Computed properties of RhCdAuZn3 (I4/mmm)

RhCdAuZn3 was modelled from RhAu2Zn3 (P4/mmm) by replacing 50% of the Au by Cd in an ordered pattern.

Method
The DFT code relaxed the cell in r2SCAN, with the DFT code's soft PAW datasets, plane waves to 500 eV, Gaussian smearing of 0.1 eV. A copy was also relaxed with the hybrid HSE06, PBEsol and the machine-learned potential PET-OMat-S.

Computing times, on virtual CPUs of a shared AMD EPYC server
Method | k-points | One run
r2SCAN | 7×7×7 | 89 s on 1 CPU
PBEsol | 7×7×7 | 50 s on 1 CPU
r2SCAN+SOC | 7×7×7 | 1.8 min on 2 CPUs
HISS | 7×7×7 | 53 s on 16 CPUs
HSE06 | 7×7×7 | 46 s on 16 CPUs
PET-OMat-S | n/a | under 1 s on 1 CPU
One run is the wall time to compute the 12-atom cell from scratch, at fixed geometry with those k-points, plus any analysis of its bands, orbitals and charges, which differs between methods.

HSE06 tends to make a metal's bands too wide and its moments too large, so a GGA is often nearer to measurement. The density of states is a broadened average over interpolated bands, and can be 20% or more from the value at the Fermi level itself.

Structure
data_RhCdAuZn3
_symmetry_space_group_name_H-M 'I4/mmm'
_symmetry_Int_Tables_number 139
_cell_length_a 4.339
_cell_length_b 4.339
_cell_length_c 19.589
_cell_angle_alpha 90
_cell_angle_beta 90
_cell_angle_gamma 90
loop_
_atom_site_label
_atom_site_fract_x
_atom_site_fract_y
_atom_site_fract_z
Zn1 0 0.5 0.25
Zn2 0 0.5 0.0706
Rh1 0 0 0
Rh2 0 0 0.5
Cd1 0 0 0.1585
Au1 0 0 0.3383

Properties
Property | r2SCAN | HSE06 | PBEsol | PET-OMat-S
Formation energy (eV/atom) | −0.237 | −0.301 | −0.217 | −0.217
Volume per atom (Å³) | 15.37 | 15.67 | 15.08 | 16.03
Bulk modulus (GPa) | n/a | n/a | 127 | 97
Density of states within 0.4 eV of E_F (states/eV per atom) | 0.27 | 0.22 | 0.29 | n/a

It has no band gap in r2SCAN. It has none in HISS or HSE06 either.

Stability
At 0 K, r2SCAN finds no imaginary vibration at the zone centre, though PET-OMat-S finds it unstable, with imaginary vibration in a supercell of 48 atoms (down to 36i cm⁻¹). Its r2SCAN energy of mixing from RhAu2Zn3 and RhCd2Zn3 in the P4/mmm structure is −24 meV/atom.